Relaxed structures: MgCd3S2Te2

In MgCd3S2Te2, every Mg atom was replaced by Be or Zn. Each began in the structure of MgCd3S2Te2, and the atoms and the lattice relaxed within its symmetry.

MgCd3S2Te2 (Cm), relaxed in vdW-DF3-opt1 (Quantum ESPRESSO):
{"group": "Cm", "cell": {"a": 14.327, "b": 4.348, "c": 7.481, "beta": 100.91}, "sites": [["Cd", "2a", 0.2352, 0, 0.7239], ["Cd", "2a", 0.2656, 0.5, 0.2803], ["Cd", "2a", 0.4904, 0.5, 0.0206], ["Mg", "2a", 0.0075, 0.5, 0.4735], ["S", "2a", 0.1811, 0.5, 0.5524], ["S", "2a", 0.4467, 0.5, 0.334], ["Te", "2a", 0.1898, 0, 0.0709], ["Te", "2a", 0.4336, 0, 0.7945]]}

BeCd3S2Te2 (Cm), unstable to distortion according to a learned potential, relaxed in PBEsol (our DFT code):
{"group": "Cm", "cell": {"a": 13.802, "b": 4.14, "c": 7.321, "beta": 100.52}, "sites": [["Be", "2a", 0.491, 0, 0.5172], ["Cd", "2a", 0.01, 0, 0.975], ["Cd", "2a", 0.2272, 0, 0.7053], ["Cd", "2a", 0.2703, 0.5, 0.2875], ["S", "2a", 0.0417, 0, 0.6426], ["S", "2a", 0.339, 0, 0.4606], ["Te", "2a", 0.0652, 0.5, 0.2313], ["Te", "2a", 0.3056, 0.5, 0.9303]]}

BeCd3S2Te2 (Cm), unstable to distortion according to a learned potential, relaxed in vdW-DF3-opt1 (Quantum ESPRESSO):
{"group": "Cm", "cell": {"a": 13.826, "b": 4.142, "c": 7.336, "beta": 100.45}, "sites": [["Be", "2a", 0.4909, 0, 0.5169], ["Cd", "2a", 0.0102, 0, 0.976], ["Cd", "2a", 0.2271, 0, 0.7054], ["Cd", "2a", 0.27, 0.5, 0.2866], ["S", "2a", 0.0414, 0, 0.6426], ["S", "2a", 0.3394, 0, 0.4605], ["Te", "2a", 0.0653, 0.5, 0.232], ["Te", "2a", 0.3057, 0.5, 0.93]]}

ZnCd3S2Te2 (Cm), relaxed in PBEsol (our DFT code):
{"group": "Cm", "cell": {"a": 14.128, "b": 4.254, "c": 7.423, "beta": 100.61}, "sites": [["Cd", "2a", 0.0087, 0, 0.9763], ["Cd", "2a", 0.2315, 0, 0.7159], ["Cd", "2a", 0.2674, 0.5, 0.2822], ["S", "2a", 0.0491, 0, 0.658], ["S", "2a", 0.3259, 0, 0.4539], ["Te", "2a", 0.0665, 0.5, 0.2144], ["Te", "2a", 0.3082, 0.5, 0.9311], ["Zn", "2a", 0.4928, 0, 0.5182]]}

ZnCd3S2Te2 (Cm), relaxed in vdW-DF3-opt1 (Quantum ESPRESSO):
{"group": "Cm", "cell": {"a": 14.146, "b": 4.261, "c": 7.432, "beta": 100.61}, "sites": [["Cd", "2a", 0.0088, 0, 0.9768], ["Cd", "2a", 0.2315, 0, 0.7164], ["Cd", "2a", 0.2672, 0.5, 0.2819], ["S", "2a", 0.0489, 0, 0.6575], ["S", "2a", 0.3261, 0, 0.454], ["Te", "2a", 0.0664, 0.5, 0.2147], ["Te", "2a", 0.3083, 0.5, 0.9312], ["Zn", "2a", 0.4929, 0, 0.5175]]}
